Relaxed structures: TaNbRu3Co3

In TaNbRu3Co3, a fraction x of the Nb atoms was replaced by Ti. Every composition used one cell of 16 atoms with 2 of these sites, and the atoms and the lattice relaxed.

TaNbRu3Co3 (P4mm), relaxed in PBEsol (Quantum ESPRESSO):
{"group": "P4mm", "cell": {"a": 3.737, "c": 7.42}, "sites": [["Co", "1b", 0.5, 0.5, 0.7398], ["Co", "2c", 0, 0.5, 0.5056], ["Nb", "1a", 0, 0, 0.2597], ["Ru", "1b", 0.5, 0.5, 0.2663], ["Ru", "2c", 0, 0.5, 0.9927], ["Ta", "1a", 0, 0, 0.7377]]}

TaTiRu3Co3 (P4mm), relaxed in PBEsol (Quantum ESPRESSO):
{"group": "P4mm", "cell": {"a": 3.702, "c": 7.404}, "sites": [["Co", "1a", 0, 0, 0.7383], ["Co", "2c", 0, 0.5, 0.5025], ["Ru", "1a", 0, 0, 0.2676], ["Ru", "2c", 0, 0.5, 0.9959], ["Ta", "1b", 0.5, 0.5, 0.736], ["Ti", "1b", 0.5, 0.5, 0.2613]]}
